Relaxed structures: C

Films of C with (110) faces were cut to different thicknesses. Hydrogen caps every broken bond. The in-plane lattice was held at the bulk's, and all atoms relaxed.

The (110) surface of C (Fd-3m), 5.1 Å film, hydrogen-capped, relaxed in PBE (GPAW):
12
Lattice="3.5681 0 0 0 2.523 0 0 0 18.6191" pbc="T T F"
H 0.31 0 6.517
H 2.366 1.261 6.517
C 0.911 0 7.439
C 1.765 1.261 7.439
C 3.566 0 8.675
C 2.678 1.261 8.675
C 0.894 0 9.944
C 1.782 1.261 9.944
C 3.549 0 11.18
C 2.695 1.261 11.18
H 0.582 0 12.102
H 2.094 1.261 12.102

The (110) surface of C (Fd-3m), 8.8 Å film, hydrogen-capped, relaxed in PBE (GPAW):
18
Lattice="3.5681 0 0 0 2.523 0 0 0 22.4093" pbc="T T F"
H 0.31 0 6.517
H 2.366 1.261 6.517
C 0.911 0 7.439
C 1.765 1.261 7.439
C 3.565 0 8.675
C 2.679 1.261 8.675
C 0.891 0 9.941
C 1.785 1.261 9.941
C 0 0 11.205
C 2.676 1.261 11.205
C 0.891 0 12.468
C 1.785 1.261 12.468
C 3.565 0 13.734
C 2.679 1.261 13.734
C 0.911 0 14.97
C 1.765 1.261 14.97
H 0.31 0 15.892
H 2.366 1.261 15.892

The (110) surface of C (Fd-3m), 12.6 Å film, hydrogen-capped, relaxed in PBE (GPAW):
24
Lattice="3.5681 0 0 0 2.523 0 0 0 26.1995" pbc="T T F"
H 0.31 0 6.517
H 2.366 1.261 6.517
C 0.911 0 7.439
C 1.765 1.261 7.439
C 3.565 0 8.674
C 2.679 1.261 8.674
C 0.891 0 9.941
C 1.785 1.261 9.941
C 0 0 11.204
C 2.676 1.261 11.204
C 0.892 0 12.468
C 1.784 1.261 12.468
C 0 0 13.732
C 2.676 1.261 13.732
C 0.892 0 14.995
C 1.784 1.261 14.995
C 0.001 0 16.259
C 2.675 1.261 16.259
C 0.895 0 17.525
C 1.781 1.261 17.525
C 3.549 0 18.761
C 2.695 1.261 18.761
H 0.582 0 19.683
H 2.094 1.261 19.683

The (110) surface of C (Fd-3m), 16.4 Å film, hydrogen-capped, relaxed in PBE (GPAW):
30
Lattice="3.5681 0 0 0 2.523 0 0 0 29.9897" pbc="T T F"
H 0.31 0 6.516
H 2.366 1.261 6.516
C 0.911 0 7.438
C 1.765 1.261 7.438
C 3.565 0 8.674
C 2.679 1.261 8.674
C 0.891 0 9.94
C 1.785 1.261 9.94
C 0 0 11.204
C 2.676 1.261 11.204
C 0.892 0 12.468
C 1.784 1.261 12.468
C 0 0 13.731
C 2.676 1.261 13.731
C 0.892 0 14.995
C 1.784 1.261 14.995
C 0 0 16.259
C 2.676 1.261 16.259
C 0.892 0 17.522
C 1.784 1.261 17.522
C 0 0 18.786
C 2.676 1.261 18.786
C 0.891 0 20.049
C 1.785 1.261 20.049
C 3.565 0 21.316
C 2.679 1.261 21.316
C 0.911 0 22.552
C 1.765 1.261 22.552
H 0.31 0 23.474
H 2.366 1.261 23.474
